Pb4CdS3Se2 (I4/mmm)

Pb4CdS3Se2 was derived from Pb4SnS3Se2 (I4/mmm; itself made from Pb4SnS5 by substitution) by replacing Sn by Cd.

The geometry is from r2SCAN (VASP, 450 eV cutoff) under symmetry constraints. Single-point runs followed with the hybrid HSE06 (VASP). Values from PBEsol (VASP) follow a separate relaxation.

Computing times, on virtual CPUs of a shared Intel Xeon server
Method | k-points | One run
r2SCAN (VASP) | 6×6×6 | 3.4 min on 4 CPUs
PBEsol (VASP) | 6×6×6 | 3.6 min on 1 CPU
TASK (VASP) | 6×6×6 | 2.6 min on 6 CPUs
rSCAN (VASP) | 6×6×6 | 2.9 min on 4 CPUs
HSE06 (VASP) | 3×3×3 | 2.8 min on 16 CPUs
One run is the wall time to compute the 10-atom cell from scratch, at fixed geometry with those k-points, plus any analysis of its bands, orbitals and charges, which differs between methods.

A machine-learned potential finds that this structure, once disturbed, distorts and gains at least 11 meV per atom. Spin-orbit coupling is left out of the properties listed below, though the crystal holds Pb. The formation energy's elemental references include the S8 molecule. Optical values are for the mean permittivity over polarisations, from direct transitions, broadened by 0.1 eV or more, and lack excitons, local fields and phonons. They have a k-mesh of their own (8×8×8), which can leave them a few per cent off. For HSE06 they come from the transitions of r2SCAN, all moved by the difference between the direct gaps, which can jump by a few tenths of an eV where that gap changes its k-point or its bands. The onset of absorption is not the band gap. In tests on known crystals, it was typically 23% too low in PBEsol and 8% too low in r2SCAN, but 9% too high with the hybrid HSE06.

Band gap (eV): r2SCAN gives 0.60, HSE06 gives 0.86, PBEsol gives 0.13
Formation energy (eV/atom): r2SCAN gives −0.651, PBEsol gives −0.508
Volume per atom (Å³): r2SCAN gives 26.97, PBEsol gives 25.90
Onset of strong absorption (10 per μm), in eV: r2SCAN gives 1.88, HSE06 gives 1.98, PBEsol gives 1.43
Reflectance at 589 nm (%): r2SCAN gives 42.1, HSE06 gives 40.4, PBEsol gives 50.2

In r2SCAN the gap is indirect; the valence edge is mainly Se p and Pb s; the conduction edge is mainly Cd s and Pb p. TASK in the program VASP disagrees on the band gap, giving 1.27 eV.

At 0 K, PBEsol finds it unstable, with imaginary vibration at the zone centre (down to 71i cm⁻¹).

The crystal is tetragonal (I4/mmm). Its primitive cell in extended XYZ format, in Å:
10
Lattice="-3.0181 0 3.0181 -3.0181 0 -3.0181 0 -14.8059 3.0181" pbc="T T T"
S -3.018 0 0
S -3.018 -8.804 3.018
S -3.018 -6.002 0
Se -3.018 -12.111 0
Se -3.018 -2.695 3.018
Cd 0 0 0
Pb -3.018 -2.786 0
Pb -3.018 -5.983 3.018
Pb -3.018 -8.823 0
Pb -3.018 -12.02 3.018